Relaxed structures: In3GaSe3S

In a sheet of In3GaSe3S, one Ga atom in 4 (next to 1 In, 1 S and 2 Se) was replaced by Zn or Cd. All runs used one cell of 32 atoms, in which the atoms and the in-plane lattice relaxed.

A sheet of In3GaSe3S, relaxed in HSE06:
32
Lattice="3.9304 13.6081 0 -7.8608 0 0 0 0 18.4633" pbc="T T F"
Se -3.93 11.377 6.542
Se 0 11.377 6.542
Se -1.965 7.892 6.558
Se 1.965 7.892 6.558
Se -5.896 1.188 6.651
Se -1.965 1.188 6.651
S -3.93 4.518 6.85
S 0 4.518 6.85
In -1.965 10.201 7.813
In 1.965 10.201 7.813
In -3.93 0.011 7.936
In 0 0.011 7.936
In -3.93 6.79 7.9
In 0 6.79 7.9
In -5.896 3.432 8.008
In -1.965 3.432 8.008
Ga -5.896 3.339 10.641
Ga -1.965 3.339 10.641
In -1.965 10.299 10.608
In 1.965 10.299 10.608
Ga -3.93 13.589 10.575
Ga 0 13.589 10.575
In -3.93 6.807 10.692
In 0 6.807 10.692
Se -5.896 1.08 11.671
Se -1.965 1.08 11.671
S -3.93 11.521 11.668
S 0 11.521 11.668
Se -3.93 4.37 11.798
Se 0 4.37 11.798
Se -1.965 8.019 11.979
Se 1.965 8.019 11.979

A sheet of In3GaSe3S, relaxed in PBEsol:
32
Lattice="3.8917 13.4705 0 -7.7833 0 0 0 0 18.4633" pbc="T T F"
Se -1.946 7.811 6.537
Se 1.946 7.811 6.537
Se -3.892 11.266 6.527
Se 0 11.266 6.527
Se -5.838 1.175 6.643
Se -1.946 1.175 6.643
S -3.892 4.468 6.828
S 0 4.468 6.828
In -1.946 10.097 7.823
In 1.946 10.097 7.823
In -3.892 6.722 7.907
In 0 6.722 7.907
In -3.892 0.009 7.956
In 0 0.009 7.956
In -5.838 3.399 8.023
In -1.946 3.399 8.023
Ga -5.838 3.311 10.632
Ga -1.946 3.311 10.632
In -1.946 10.191 10.594
In 1.946 10.191 10.594
Ga -3.892 13.45 10.57
Ga 0 13.45 10.57
In -3.892 6.74 10.674
In 0 6.74 10.674
Se -5.838 1.071 11.684
Se -1.946 1.071 11.684
S -3.892 11.403 11.689
S 0 11.403 11.689
Se -3.892 4.327 11.811
Se 0 4.327 11.811
Se -1.946 7.937 11.991
Se 1.946 7.937 11.991

A sheet of In3GaSe3S, relaxed in r2SCAN:
32
Lattice="3.927 13.5973 0 -7.8541 0 0 0 0 18.4633" pbc="T T F"
Se -1.964 7.884 6.546
Se 1.964 7.884 6.546
Se -3.927 11.371 6.534
Se 0 11.371 6.534
Se -5.891 1.188 6.65
Se -1.964 1.188 6.65
S -3.927 4.512 6.843
S 0 4.512 6.843
In -1.964 10.192 7.81
In 1.964 10.192 7.81
In -3.927 0.011 7.944
In 0 0.011 7.944
In -3.927 6.785 7.9
In 0 6.785 7.9
In -5.891 3.43 8.018
In -1.964 3.43 8.018
Ga -5.891 3.336 10.643
Ga -1.964 3.336 10.643
In -1.964 10.29 10.602
In 1.964 10.29 10.602
Ga -3.927 13.576 10.575
Ga 0 13.576 10.575
In -3.927 6.803 10.689
In 0 6.803 10.689
Se -5.891 1.079 11.67
Se -1.964 1.079 11.67
S -3.927 11.516 11.676
S 0 11.516 11.676
Se -3.927 4.364 11.802
Se 0 4.364 11.802
Se -1.964 8.014 11.988
Se 1.964 8.014 11.988

Zn substituting for Ga (next to 1 In, 1 S and 2 Se) in a sheet of In3GaSe3S, 1 in 4, spin-polarized, relaxed in HSE06:
32
Lattice="3.9523 13.6727 0 -7.9047 0 0 0 0 18.4633" pbc="T T F"
Se -1.98 7.928 6.534
Se 1.98 7.928 6.534
Se -3.952 11.426 6.518
Se 0 11.411 6.612
Se -5.944 1.205 6.698
Se -1.961 1.205 6.698
S -3.952 4.534 6.829
S 0 4.555 6.82
In -2.014 10.222 7.822
In 2.014 10.222 7.822
In -3.952 0.023 7.915
In -3.952 6.816 7.872
In 0 6.835 7.874
In -5.937 3.494 8.006
In -1.967 3.494 8.006
In -3.952 13.644 7.954
Ga -5.945 3.381 10.634
Ga -1.96 3.381 10.634
In -1.998 10.327 10.61
In 1.998 10.327 10.61
Ga -3.952 13.649 10.579
In -3.952 6.819 10.668
In 0 6.855 10.67
Zn 0 13.665 10.874
Se -5.984 1.129 11.622
Se -1.921 1.129 11.622
S 0 11.476 11.616
S -3.952 11.575 11.667
Se -3.952 4.385 11.774
Se 0 4.432 11.782
Se -1.989 8.031 11.953
Se 1.989 8.031 11.953

Zn substituting for Ga (next to 1 In, 1 S and 2 Se) in a sheet of In3GaSe3S, 1 in 4, spin-polarized, relaxed in PBEsol:
32
Lattice="3.9139 13.5304 0 -7.8278 0 0 0 0 18.4633" pbc="T T F"
Se -1.958 7.846 6.514
Se 1.958 7.846 6.514
Se -3.914 11.306 6.508
Se 0 11.325 6.637
Se -5.862 1.183 6.72
Se -1.966 1.183 6.72
S -3.914 4.489 6.809
S 0 4.509 6.786
In -1.991 10.114 7.834
In 1.991 10.114 7.834
In -3.914 6.754 7.879
In 0 6.765 7.882
In -5.885 3.465 8.012
In -1.943 3.465 8.012
In -3.914 13.503 7.963
In -3.914 0.027 8.053
Ga -5.89 3.355 10.618
Ga -1.938 3.355 10.618
In -1.979 10.211 10.599
In 1.979 10.211 10.599
Ga -3.914 13.499 10.567
In -3.914 6.754 10.65
In 0 6.783 10.654
Zn 0 13.503 10.77
Se -5.906 1.107 11.597
Se -1.921 1.107 11.597
S 0 11.373 11.623
S -3.914 11.451 11.687
Se -3.914 4.339 11.78
Se 0 4.382 11.8
Se -1.968 7.942 11.972
Se 1.968 7.942 11.972

Zn substituting for Ga (next to 1 In, 1 S and 2 Se) in a sheet of In3GaSe3S, 1 in 4, spin-polarized, relaxed in r2SCAN:
32
Lattice="3.9469 13.6529 0 -7.8938 0 0 0 0 18.4633" pbc="T T F"
Se -1.976 7.916 6.525
Se 1.976 7.916 6.525
Se -3.947 11.409 6.512
Se 0 11.414 6.628
Se -5.922 1.197 6.713
Se -1.972 1.197 6.713
S -3.947 4.529 6.823
S 0 4.548 6.808
In -2.01 10.207 7.823
In 2.01 10.207 7.823
In -3.947 6.809 7.875
In 0 6.825 7.877
In -3.947 0.028 7.99
In -5.931 3.49 8.012
In -1.962 3.49 8.012
In -3.947 13.625 7.957
Ga -5.938 3.376 10.632
Ga -1.956 3.376 10.632
In -1.995 10.311 10.607
In 1.995 10.311 10.607
Ga -3.947 13.626 10.575
In -3.947 6.812 10.668
In 0 6.844 10.67
Zn 0 13.638 10.794
Se -5.96 1.117 11.597
Se -1.934 1.117 11.597
S 0 11.481 11.61
S -3.947 11.563 11.677
Se -3.947 4.374 11.776
Se 0 4.418 11.79
Se -1.985 8.02 11.967
Se 1.985 8.02 11.967

Cd substituting for Ga (next to 1 In, 1 S and 2 Se) in a sheet of In3GaSe3S, 1 in 4, spin-polarized, relaxed in HSE06:
32
Lattice="3.9737 13.7328 0 -7.9474 0 0 0 0 18.4633" pbc="T T F"
Se -1.996 7.964 6.537
Se 1.996 7.964 6.537
Se 0 11.417 6.578
Se -3.974 11.485 6.554
Se -6.007 1.229 6.669
Se -1.94 1.229 6.669
S -3.974 4.545 6.842
S 0 4.58 6.837
In -3.974 0.02 7.759
In -2.023 10.261 7.832
In 2.023 10.261 7.832
In -3.974 6.841 7.866
In 0 6.876 7.868
In -5.971 3.511 8.013
In -1.976 3.511 8.013
In -3.974 13.718 7.974
Ga 0 0.016 10.604
Ga -5.998 3.407 10.645
Ga -1.949 3.407 10.645
In -2.009 10.344 10.623
In 2.009 10.344 10.623
In -3.974 6.824 10.661
In 0 6.913 10.662
Cd 0 13.725 10.783
S -3.974 11.632 11.636
Se -6.099 1.199 11.701
Se -1.848 1.199 11.701
S 0 11.386 11.696
Se -3.974 4.392 11.76
Se 0 4.501 11.77
Se -2.017 8.041 11.946
Se 2.017 8.041 11.946

Cd substituting for Ga (next to 1 In, 1 S and 2 Se) in a sheet of In3GaSe3S, 1 in 4, spin-polarized, relaxed in PBEsol:
32
Lattice="3.935 13.5916 0 -7.8699 0 0 0 0 18.4633" pbc="T T F"
Se -1.975 7.882 6.517
Se 1.975 7.882 6.517
Se -3.935 11.367 6.549
Se 0 11.316 6.583
Se -5.937 1.212 6.679
Se -1.933 1.212 6.679
S -3.935 4.499 6.826
S 0 4.536 6.808
In -1.998 10.153 7.844
In 1.998 10.153 7.844
In -3.935 0.02 7.862
In -3.935 6.778 7.874
In 0 6.809 7.876
In -5.919 3.48 8.022
In -1.951 3.48 8.022
In -3.935 13.581 7.986
Ga 0 0.009 10.595
Ga -5.943 3.378 10.632
Ga -1.927 3.378 10.632
In -3.935 6.76 10.643
In 0 6.846 10.647
In -1.987 10.232 10.612
In 1.987 10.232 10.612
Cd 0 13.564 10.697
Se -6.023 1.177 11.686
Se -1.847 1.177 11.686
S 0 11.281 11.712
S -3.935 11.51 11.654
Se -3.935 4.346 11.767
Se 0 4.454 11.788
Se -1.998 7.955 11.965
Se 1.998 7.955 11.965

Cd substituting for Ga (next to 1 In, 1 S and 2 Se) in a sheet of In3GaSe3S, 1 in 4, spin-polarized, relaxed in r2SCAN:
32
Lattice="3.9691 13.7148 0 -7.9382 0 0 0 0 18.4633" pbc="T T F"
Se -1.993 7.953 6.529
Se 1.993 7.953 6.529
Se 0 11.41 6.576
Se -3.969 11.471 6.553
Se -5.995 1.225 6.673
Se -1.944 1.225 6.673
S -3.969 4.539 6.839
S 0 4.574 6.829
In -3.969 0.02 7.797
In -2.018 10.247 7.833
In 2.018 10.247 7.833
In -3.969 6.834 7.871
In 0 6.868 7.871
In -5.966 3.506 8.021
In -1.972 3.506 8.021
In -3.969 13.704 7.98
Ga 0 0.017 10.604
Ga -5.993 3.4 10.645
Ga -1.945 3.4 10.645
In -2.003 10.331 10.623
In 2.003 10.331 10.623
In -3.969 6.818 10.661
In 0 6.906 10.662
Cd 0 13.699 10.709
S -3.969 11.624 11.644
Se -6.081 1.189 11.687
Se -1.857 1.189 11.687
S 0 11.385 11.704
Se -3.969 4.381 11.763
Se 0 4.49 11.777
Se -2.015 8.031 11.96
Se 2.015 8.031 11.96
